Relaxed structures: NiCuSn4

In NiCuSn4, one Sn atom in 16 was replaced by Al, Cd or In. All runs used one cell of 24 atoms, in which the atoms and the lattice relaxed.

NiCuSn4 (P4/mmm), relaxed in HSE06:
{"group": "P4/mmm", "cell": {"a": 4.464, "c": 6.363}, "sites": [["Cu", "1d", 0.5, 0.5, 0.5], ["Ni", "1a", 0, 0, 0], ["Sn", "4i", 0, 0.5, 0.243]]}

Al substituting for Sn in NiCuSn4 (P4/mmm), 1 in 16, relaxed in r2SCAN:
24
Lattice="0 8.8614 0 -8.8621 0 0 4.4311 4.4307 6.3152" pbc="T T T"
Ni -4.431 0.006 0.002
Ni 0 0.054 0.045
Ni -4.431 4.425 0.002
Ni 0 4.377 0.045
Al 0 2.215 1.503
Sn -6.697 4.379 1.548
Sn -2.166 4.379 1.548
Sn -4.431 6.646 1.526
Sn 0 6.646 1.547
Sn -6.697 8.913 1.548
Sn -2.166 8.913 1.548
Sn -4.431 2.215 1.553
Cu -2.143 2.215 3.117
Cu 2.143 2.215 3.117
Cu -6.63 6.646 3.153
Cu -2.232 6.646 3.153
Sn 0 11.077 4.714
Sn -2.218 4.43 4.776
Sn 2.218 4.43 4.776
Sn 0 6.646 4.769
Sn -2.218 8.862 4.776
Sn 2.218 8.862 4.776
Sn -4.431 11.077 4.762
Sn -4.431 6.646 4.85

Al substituting for Sn in NiCuSn4 (P4/mmm), 1 in 16, relaxed in PBEsol:
24
Lattice="0 8.8244 0 -8.8254 0 0 4.4127 4.4122 6.2814" pbc="T T T"
Ni -4.413 0.005 0.005
Ni 0 0.051 0.04
Ni -4.413 4.407 0.005
Ni 0 4.361 0.04
Sn -4.413 2.206 1.546
Al 0 2.206 1.494
Sn -6.668 4.363 1.54
Sn -2.158 4.363 1.54
Sn -4.413 6.618 1.521
Sn 0 6.618 1.538
Sn -6.668 8.874 1.54
Sn -2.158 8.874 1.54
Cu -2.134 2.206 3.101
Cu 2.134 2.206 3.101
Cu -6.605 6.618 3.135
Cu -2.22 6.618 3.135
Sn -2.208 4.411 4.749
Sn 2.208 4.411 4.749
Sn 0 6.618 4.745
Sn -2.208 8.825 4.749
Sn 2.208 8.825 4.749
Sn -4.413 11.031 4.736
Sn 0 11.031 4.692
Sn -4.413 6.618 4.819

Al substituting for Sn in NiCuSn4 (P4/mmm), 1 in 16, relaxed in HSE06:
24
Lattice="0 8.8482 0 -8.8636 0 0 4.4318 4.4241 6.3539" pbc="T T T"
Ni -4.432 0.011 0.004
Ni 0 0.052 0.043
Ni -4.432 4.413 0.004
Ni 0 4.372 0.043
Al 0 2.212 1.489
Sn -4.432 6.636 1.52
Sn -4.432 2.212 1.561
Sn -6.697 4.373 1.55
Sn -2.166 4.373 1.55
Sn 0 6.636 1.551
Sn -6.697 8.899 1.55
Sn -2.166 8.899 1.55
Cu -2.14 2.212 3.141
Cu 2.14 2.212 3.141
Cu -6.628 6.636 3.17
Cu -2.235 6.636 3.17
Sn -2.219 4.424 4.816
Sn 2.219 4.424 4.816
Sn 0 6.636 4.806
Sn -2.219 8.848 4.816
Sn 2.219 8.848 4.816
Sn -4.432 11.06 4.796
Sn 0 11.06 4.756
Sn -4.432 6.636 4.879

Cd substituting for Sn in NiCuSn4 (P4/mmm), 1 in 16, relaxed in r2SCAN:
24
Lattice="0 8.92 0 -8.8935 0 0 4.4468 4.46 6.3208" pbc="T T T"
Ni -4.447 4.466 0.005
Ni -4.447 8.914 0.005
Sn -4.447 2.23 1.54
Sn -6.714 4.422 1.542
Sn -2.18 4.422 1.542
Sn -4.447 6.69 1.538
Sn 0 6.69 1.547
Sn -6.714 8.958 1.542
Sn -2.18 8.958 1.542
Cd 0 2.23 1.571
Cu -6.65 6.69 3.156
Cu -2.243 6.69 3.156
Cu -6.649 11.15 3.175
Cu -2.245 11.15 3.175
Sn 0 11.15 4.731
Sn -2.223 4.462 4.775
Sn 2.223 4.462 4.775
Sn 0 6.69 4.775
Sn -2.223 8.918 4.775
Sn 2.223 8.918 4.775
Sn -4.447 11.15 4.767
Sn -4.447 6.69 4.861
Ni -4.447 8.974 6.287
Ni -4.447 13.326 6.287

Cd substituting for Sn in NiCuSn4 (P4/mmm), 1 in 16, relaxed in PBEsol:
24
Lattice="0 8.8709 0 -8.8505 0 0 4.4252 4.4354 6.2854" pbc="T T T"
Ni -4.425 4.439 0.007
Ni -4.425 8.867 0.007
Sn -4.425 2.218 1.534
Sn -6.684 4.395 1.534
Sn -2.166 4.395 1.534
Sn -4.425 6.653 1.531
Sn 0 6.653 1.541
Sn -6.684 8.911 1.534
Sn -2.166 8.911 1.534
Cd 0 2.218 1.561
Cu -6.618 6.653 3.138
Cu -2.233 6.653 3.138
Cu -6.621 11.089 3.156
Cu -2.229 11.089 3.156
Sn -2.211 4.438 4.748
Sn 2.211 4.438 4.748
Sn 0 6.653 4.747
Sn -2.211 8.868 4.748
Sn 2.211 8.868 4.748
Sn -4.425 11.089 4.737
Sn 0 11.089 4.703
Sn -4.425 6.653 4.836
Ni -4.425 8.924 6.253
Ni -4.425 13.253 6.253

Cd substituting for Sn in NiCuSn4 (P4/mmm), 1 in 16, relaxed in HSE06:
24
Lattice="0 8.9208 0 -8.904 0 0 4.452 4.4604 6.3414" pbc="T T T"
Ni -4.452 4.465 0.004
Ni -4.452 8.916 0.004
Sn -4.452 2.23 1.54
Sn -6.72 4.426 1.54
Sn -2.184 4.426 1.54
Sn -4.452 6.691 1.528
Sn 0 6.691 1.546
Sn -6.72 8.956 1.54
Sn -2.184 8.956 1.54
Cd 0 2.23 1.572
Cu -6.655 6.691 3.164
Cu -2.249 6.691 3.164
Cu -6.657 11.151 3.187
Cu -2.247 11.151 3.187
Sn -2.228 4.463 4.8
Sn 2.228 4.463 4.8
Sn 0 6.691 4.798
Sn -2.228 8.918 4.8
Sn 2.228 8.918 4.8
Sn -4.452 11.151 4.788
Sn 0 11.151 4.755
Sn -4.452 6.691 4.883
Ni -4.452 8.978 6.308
Ni -4.452 13.324 6.308

In substituting for Sn in NiCuSn4 (P4/mmm), 1 in 16, relaxed in r2SCAN:
24
Lattice="0 8.9146 0 -8.9011 0 0 4.4506 4.4573 6.346" pbc="T T T"
Ni -4.451 4.461 0.001
Ni -4.451 8.911 0.001
Sn -4.451 2.229 1.547
Sn -4.451 6.686 1.543
Sn 0 6.686 1.55
In 0 2.229 1.558
Sn -6.697 4.44 1.551
Sn -2.204 4.44 1.551
Sn -6.697 8.932 1.551
Sn -2.204 8.932 1.551
Cu -6.672 6.686 3.171
Cu -2.229 6.686 3.171
Cu -6.663 11.143 3.181
Cu -2.238 11.143 3.181
Sn -2.226 4.458 4.798
Sn 2.226 4.458 4.798
Sn -4.451 6.686 4.828
Sn 0 6.686 4.798
Sn -2.226 8.914 4.798
Sn 2.226 8.914 4.798
Sn -4.451 11.143 4.796
Sn 0 11.143 4.767
Ni -4.451 8.936 6.332
Ni -4.451 13.35 6.332

In substituting for Sn in NiCuSn4 (P4/mmm), 1 in 16, relaxed in PBEsol:
24
Lattice="0 8.8843 0 -8.8549 0 0 4.4275 4.4421 6.3072" pbc="T T T"
Ni -4.427 4.445 0.002
Ni -4.427 8.881 0.002
Sn -4.427 2.221 1.538
In 0 2.221 1.548
Sn -6.662 4.425 1.543
Sn -2.193 4.425 1.543
Sn -4.427 6.663 1.535
Sn 0 6.663 1.541
Sn -6.662 8.901 1.543
Sn -2.193 8.901 1.543
Cu -6.637 6.663 3.152
Cu -2.218 6.663 3.152
Cu -6.63 11.105 3.161
Cu -2.225 11.105 3.161
Sn 0 11.105 4.742
Sn -2.214 4.443 4.765
Sn 2.214 4.443 4.765
Sn -4.427 6.663 4.8
Sn 0 6.663 4.769
Sn -2.214 8.883 4.765
Sn 2.214 8.883 4.765
Sn -4.427 11.105 4.766
Ni -4.427 8.906 6.293
Ni -4.427 13.305 6.293

In substituting for Sn in NiCuSn4 (P4/mmm), 1 in 16, relaxed in HSE06:
24
Lattice="0 8.9085 0 -8.8966 0 0 4.4483 4.4542 6.3841" pbc="T T T"
Sn -4.448 2.227 1.548
Sn -4.448 6.681 1.541
In 0 2.227 1.56
Sn -6.692 4.439 1.552
Sn -2.205 4.439 1.552
Sn 0 6.681 1.551
Sn -6.692 8.924 1.552
Sn -2.205 8.924 1.552
Cu -6.67 6.681 3.19
Cu -2.226 6.681 3.19
Cu -6.656 11.136 3.2
Cu -2.24 11.136 3.2
Sn -2.226 4.456 4.836
Sn 2.226 4.456 4.836
Sn 0 6.681 4.839
Sn -2.226 8.907 4.836
Sn 2.226 8.907 4.836
Sn -4.448 11.136 4.836
Sn 0 11.136 4.801
Sn -4.448 6.681 4.861
Ni -4.448 8.928 6.371
Ni 0 8.915 6.383
Ni -4.448 13.343 6.371
Ni 0 13.357 6.383
